Relaxed structures: Ta2O5

The amount of N in Ta2O5 was varied, by putting it in place of one O atom (site 3 of 3) in cells of 28, 14 and 7 atoms. In each cell the atoms and the lattice relaxed.

N substituting for O (site 3 of 3) in Ta2O5 (Cmmm), 5% N, spin-polarized, relaxed in PBE (VASP):
{"group": "C2/m", "cell": {"a": 13.772, "b": 7.793, "c": 8.799, "beta": 122.48}, "sites": [["N", "2c", 0, 0, 0.5], ["O", "2d", 0, 0.5, 0.5], ["O", "4i", 0.0125, 0.5, 0.1568], ["O", "4i", 0.0156, 0, 0.156], ["O", "4i", 0.2321, 0.5, 0.3447], ["O", "4i", 0.2397, 0, 0.3402], ["O", "4i", 0.2476, 0, 0.9938], ["O", "8j", 0.1075, 0.2491, 0.4282], ["O", "8j", 0.1396, 0.2501, 0.0752], ["Ta", "4i", 0.1085, 0.5, 0.4275], ["Ta", "4i", 0.1102, 0, 0.4256], ["Ta", "4i", 0.1409, 0, 0.0706], ["Ta", "4i", 0.1413, 0.5, 0.0738]]}

N substituting for O (site 3 of 3) in Ta2O5 (Cmmm), 10% N, spin-polarized, relaxed in PBE (VASP):
{"group": "C2/m", "cell": {"a": 7.717, "b": 7.805, "c": 6.933, "beta": 106.41}, "sites": [["N", "2c", 0, 0, 0.5], ["O", "2d", 0, 0.5, 0.5], ["O", "4i", 0.1548, 0.5, 0.1233], ["O", "4i", 0.1604, 0, 0.1314], ["O", "8j", 0.0695, 0.2493, 0.7857], ["Ta", "4i", 0.0715, 0.5, 0.7888], ["Ta", "4i", 0.0729, 0, 0.7931]]}

N substituting for O (site 3 of 3) in Ta2O5 (Cmmm), 20% N, spin-polarized, relaxed in PBE (VASP):
7
Lattice="3.8509 0 -0.03 0 -3.8951 0 1.8729 0 -6.7584" pbc="T T T"
O 4.768 0 -5.94
Ta 2.847 0 -5.361
O 2.848 -1.948 -5.238
N 2.862 0 -3.394
O 2.876 -1.948 -1.55
Ta 2.877 0 -1.427
O 0.956 0 -0.849
